Relaxed structures: Ti6AlSiC4

In Ti6AlSiC4, every Al atom was replaced by Hf or Ta. Each began in the structure of Ti6AlSiC4, and the atoms and the lattice relaxed within its symmetry.

Ti6AlSiC4 (P-6m2), relaxed in vdW-DF2 (VASP):
{"group": "P-6m2", "cell": {"a": 3.135, "c": 18.352}, "sites": [["Al", "1b", 0, 0, 0.5], ["C", "2h", "1/3", "2/3", 0.173], ["C", "2i", "2/3", "1/3", 0.3163], ["Si", "1a", 0, 0, 0], ["Ti", "2g", 0, 0, 0.2439], ["Ti", "2h", "1/3", "2/3", 0.3755], ["Ti", "2i", "2/3", "1/3", 0.1125]]}

Ti6AlSiC4 (P-6m2), relaxed in LDA (Quantum ESPRESSO):
{"group": "P-6m2", "cell": {"a": 3.026, "c": 17.875}, "sites": [["Al", "1b", 0, 0, 0.5], ["C", "2h", "1/3", "2/3", 0.1735], ["C", "2i", "2/3", "1/3", 0.3151], ["Si", "1a", 0, 0, 0], ["Ti", "2g", 0, 0, 0.2435], ["Ti", "2h", "1/3", "2/3", 0.3745], ["Ti", "2i", "2/3", "1/3", 0.1125]]}

Ti6AlSiC4 (P-6m2), relaxed in r2SCAN+rVV10+SOC (our DFT code):
{"group": "P-6m2", "cell": {"a": 3.063, "c": 18.114}, "sites": [["Al", "1b", 0, 0, 0.5], ["C", "2h", "1/3", "2/3", 0.1731], ["C", "2i", "2/3", "1/3", 0.315], ["Si", "1a", 0, 0, 0], ["Ti", "2g", 0, 0, 0.2434], ["Ti", "2h", "1/3", "2/3", 0.3745], ["Ti", "2i", "2/3", "1/3", 0.1122]]}

Ti6AlSiC4 (P-6m2), relaxed in HSE12s (our DFT code):
{"group": "P-6m2", "cell": {"a": 3.048, "c": 18.03}, "sites": [["Al", "1b", 0, 0, 0.5], ["C", "2h", "1/3", "2/3", 0.1731], ["C", "2i", "2/3", "1/3", 0.315], ["Si", "1a", 0, 0, 0], ["Ti", "2g", 0, 0, 0.2432], ["Ti", "2h", "1/3", "2/3", 0.3741], ["Ti", "2i", "2/3", "1/3", 0.1126]]}

Ti6AlSiC4 (P-6m2), relaxed in HSE06 (our DFT code):
{"group": "P-6m2", "cell": {"a": 3.054, "c": 18.05}, "sites": [["Al", "1b", 0, 0, 0.5], ["C", "2h", "1/3", "2/3", 0.1732], ["C", "2i", "2/3", "1/3", 0.3151], ["Si", "1a", 0, 0, 0], ["Ti", "2g", 0, 0, 0.2433], ["Ti", "2h", "1/3", "2/3", 0.3743], ["Ti", "2i", "2/3", "1/3", 0.1126]]}

Ti6HfSiC4 (P-6m2), relaxed in vdW-DF2 (VASP):
{"group": "P-6m2", "cell": {"a": 3.135, "c": 19.083}, "sites": [["C", "2h", "1/3", "2/3", 0.1661], ["C", "2i", "2/3", "1/3", 0.3037], ["Hf", "1b", 0, 0, 0.5], ["Si", "1a", 0, 0, 0], ["Ti", "2g", 0, 0, 0.2349], ["Ti", "2h", "1/3", "2/3", 0.3622], ["Ti", "2i", "2/3", "1/3", 0.1079]]}

Ti6HfSiC4 (P-6m2), relaxed in LDA (Quantum ESPRESSO):
{"group": "P-6m2", "cell": {"a": 3.023, "c": 18.52}, "sites": [["C", "2h", "1/3", "2/3", 0.1674], ["C", "2i", "2/3", "1/3", 0.304], ["Hf", "1b", 0, 0, 0.5], ["Si", "1a", 0, 0, 0], ["Ti", "2g", 0, 0, 0.2354], ["Ti", "2h", "1/3", "2/3", 0.3628], ["Ti", "2i", "2/3", "1/3", 0.1084]]}

Ti6HfSiC4 (P-6m2), relaxed in r2SCAN+rVV10+SOC (our DFT code):
{"group": "P-6m2", "cell": {"a": 3.066, "c": 18.767}, "sites": [["C", "2h", "1/3", "2/3", 0.1667], ["C", "2i", "2/3", "1/3", 0.3034], ["Hf", "1b", 0, 0, 0.5], ["Si", "1a", 0, 0, 0], ["Ti", "2g", 0, 0, 0.2352], ["Ti", "2h", "1/3", "2/3", 0.3625], ["Ti", "2i", "2/3", "1/3", 0.1079]]}

Ti6HfSiC4 (P-6m2), relaxed in HSE12s (our DFT code):
{"group": "P-6m2", "cell": {"a": 3.053, "c": 18.78}, "sites": [["C", "2h", "1/3", "2/3", 0.1656], ["C", "2i", "2/3", "1/3", 0.3015], ["Hf", "1b", 0, 0, 0.5], ["Si", "1a", 0, 0, 0], ["Ti", "2g", 0, 0, 0.2338], ["Ti", "2h", "1/3", "2/3", 0.3599], ["Ti", "2i", "2/3", "1/3", 0.1077]]}

Ti6TaSiC4 (P-6m2), relaxed in vdW-DF2 (VASP):
{"group": "P-6m2", "cell": {"a": 3.108, "c": 18.923}, "sites": [["C", "2h", "1/3", "2/3", 0.1684], ["C", "2i", "2/3", "1/3", 0.3074], ["Si", "1a", 0, 0, 0], ["Ta", "1b", 0, 0, 0.5], ["Ti", "2g", 0, 0, 0.238], ["Ti", "2h", "1/3", "2/3", 0.3675], ["Ti", "2i", "2/3", "1/3", 0.1091]]}

Ti6TaSiC4 (P-6m2), relaxed in LDA (Quantum ESPRESSO):
{"group": "P-6m2", "cell": {"a": 2.998, "c": 18.355}, "sites": [["C", "2h", "1/3", "2/3", 0.1698], ["C", "2i", "2/3", "1/3", 0.308], ["Si", "1a", 0, 0, 0], ["Ta", "1b", 0, 0, 0.5], ["Ti", "2g", 0, 0, 0.2387], ["Ti", "2h", "1/3", "2/3", 0.3685], ["Ti", "2i", "2/3", "1/3", 0.1097]]}

Ti6TaSiC4 (P-6m2), relaxed in r2SCAN+rVV10+SOC (our DFT code):
{"group": "P-6m2", "cell": {"a": 3.038, "c": 18.611}, "sites": [["C", "2h", "1/3", "2/3", 0.1691], ["C", "2i", "2/3", "1/3", 0.3073], ["Si", "1a", 0, 0, 0], ["Ta", "1b", 0, 0, 0.5], ["Ti", "2g", 0, 0, 0.2383], ["Ti", "2h", "1/3", "2/3", 0.3679], ["Ti", "2i", "2/3", "1/3", 0.1093]]}

Ti6TaSiC4 (P-6m2), relaxed in HSE12s (our DFT code):
{"group": "P-6m2", "cell": {"a": 3.024, "c": 18.598}, "sites": [["C", "2h", "1/3", "2/3", 0.1684], ["C", "2i", "2/3", "1/3", 0.306], ["Si", "1a", 0, 0, 0], ["Ta", "1b", 0, 0, 0.5], ["Ti", "2g", 0, 0, 0.2373], ["Ti", "2h", "1/3", "2/3", 0.3659], ["Ti", "2i", "2/3", "1/3", 0.1092]]}

Ti6HfSiC4 (P-6m2), held on the lattice of Ti6AlSiC4, relaxed in r2SCAN (our DFT code):
{"group": "P-6m2", "cell": {"a": 3.069, "c": 18.144}, "sites": [["C", "2h", "1/3", "2/3", 0.1666], ["C", "2i", "2/3", "1/3", 0.305], ["Hf", "1b", 0, 0, 0.5], ["Si", "1a", 0, 0, 0], ["Ti", "2g", 0, 0, 0.2361], ["Ti", "2h", "1/3", "2/3", 0.3652], ["Ti", "2i", "2/3", "1/3", 0.1071]]}

Ti6HfSiC4 (P-6m2), held on the lattice of Ti6AlSiC4, relaxed in PBEsol (our DFT code):
{"group": "P-6m2", "cell": {"a": 3.047, "c": 18.028}, "sites": [["C", "2h", "1/3", "2/3", 0.1675], ["C", "2i", "2/3", "1/3", 0.3058], ["Hf", "1b", 0, 0, 0.5], ["Si", "1a", 0, 0, 0], ["Ti", "2g", 0, 0, 0.2365], ["Ti", "2h", "1/3", "2/3", 0.3658], ["Ti", "2i", "2/3", "1/3", 0.1077]]}

Ti6HfSiC4 (P-6m2), held on the lattice of Ti6AlSiC4, relaxed in vdW-DF2 (VASP):
{"group": "P-6m2", "cell": {"a": 3.135, "c": 18.352}, "sites": [["C", "2h", "1/3", "2/3", 0.1663], ["C", "2i", "2/3", "1/3", 0.3058], ["Hf", "1b", 0, 0, 0.5], ["Si", "1a", 0, 0, 0], ["Ti", "2g", 0, 0, 0.2361], ["Ti", "2h", "1/3", "2/3", 0.3657], ["Ti", "2i", "2/3", "1/3", 0.1069]]}

Ti6HfSiC4 (P-6m2), held on the lattice of Ti6AlSiC4, relaxed in LDA (Quantum ESPRESSO):
{"group": "P-6m2", "cell": {"a": 3.026, "c": 17.876}, "sites": [["C", "2h", "1/3", "2/3", 0.1679], ["C", "2i", "2/3", "1/3", 0.3066], ["Hf", "1b", 0, 0, 0.5], ["Si", "1a", 0, 0, 0], ["Ti", "2g", 0, 0, 0.237], ["Ti", "2h", "1/3", "2/3", 0.3667], ["Ti", "2i", "2/3", "1/3", 0.1078]]}

Ti6HfSiC4 (P-6m2), held on the lattice of Ti6AlSiC4, relaxed in r2SCAN+rVV10+SOC (our DFT code):
{"group": "P-6m2", "cell": {"a": 3.063, "c": 18.114}, "sites": [["C", "2h", "1/3", "2/3", 0.1669], ["C", "2i", "2/3", "1/3", 0.3054], ["Hf", "1b", 0, 0, 0.5], ["Si", "1a", 0, 0, 0], ["Ti", "2g", 0, 0, 0.2364], ["Ti", "2h", "1/3", "2/3", 0.3658], ["Ti", "2i", "2/3", "1/3", 0.1072]]}

Ti6HfSiC4 (P-6m2), held on the lattice of Ti6AlSiC4, relaxed in HSE12s (our DFT code):
{"group": "P-6m2", "cell": {"a": 3.048, "c": 18.03}, "sites": [["C", "2h", "1/3", "2/3", 0.1659], ["C", "2i", "2/3", "1/3", 0.3038], ["Hf", "1b", 0, 0, 0.5], ["Si", "1a", 0, 0, 0], ["Ti", "2g", 0, 0, 0.2353], ["Ti", "2h", "1/3", "2/3", 0.3637], ["Ti", "2i", "2/3", "1/3", 0.1068]]}

Ti6HfSiC4 (P-6m2), held on the lattice of Ti6AlSiC4, relaxed in HSE06 (our DFT code):
{"group": "P-6m2", "cell": {"a": 3.054, "c": 18.05}, "sites": [["C", "2h", "1/3", "2/3", 0.1661], ["C", "2i", "2/3", "1/3", 0.3042], ["Hf", "1b", 0, 0, 0.5], ["Si", "1a", 0, 0, 0], ["Ti", "2g", 0, 0, 0.2356], ["Ti", "2h", "1/3", "2/3", 0.3642], ["Ti", "2i", "2/3", "1/3", 0.107]]}
